CuPdCo4Pt2 (P2/m)

This crystal was derived from IrCo2Pt (C2/m; itself made from IrCo by substitution) by making a 1 + 1 superlattice of Ir and Pd (010) planes ({11-20} on the underlying hexagonal axes), then replacing Ir by Cu.

Method
The geometry is from PBEsol (VASP, 500 eV cutoff) under symmetry constraints. Values from the machine-learned potential MACE-MPA-0 follow a separate relaxation.

Computing times, on virtual CPUs of a shared server
Method | k-points | One run
PBEsol (VASP) | 13×8×4 | 3.7 min on 8 CPUs
MACE-MPA-0 | n/a | under 1 s on 1 CPU
One run is the wall time to compute the 8-atom cell from scratch, at fixed geometry with those k-points, plus any analysis of its bands, orbitals and charges, which differs between methods.

The density of states is a broadened average over interpolated bands, and can be 20% or more from the value at the Fermi level itself. Bulk CuPdCo4Pt2 was computed with parallel spins. At its relaxed geometry under PBEsol, one antiparallel start ends about 225 meV per magnetic atom higher, and no other order was tried.

Properties
Property | PBEsol | MACE-MPA-0
Formation energy (eV/atom) | 0.060 | 0.043
Spin moment per atom (μB) | 0.99 | n/a
Volume per atom (Å³) | 12.49 | 13.11
Bulk modulus (GPa) | n/a | 198
Density of states at E_F (states/eV per atom) | 1.11 | n/a

It has no band gap in PBEsol, and the states at the Fermi level are mainly Co d.

Stability
At 0 K, MACE-MPA-0 finds no imaginary vibration in a supercell of 64 atoms. In PBEsol it is unstable against its elements.

Structure
The crystal is monoclinic (P2/m). Its primitive cell in POSCAR format:
CuPdCo4Pt2
1.0
0 0 2.6367
4.4954 -0.0146 0
-1.5247 8.4338 0
Co Pd Cu Pt
4 1 1 2
Direct
0 0.2466 0.248
0.5 0.2479 0.7538
0 0.7534 0.752
0.5 0.7521 0.2462
0 0 0.5
0.5 0 0
0 0.5 0
0.5 0.5 0.5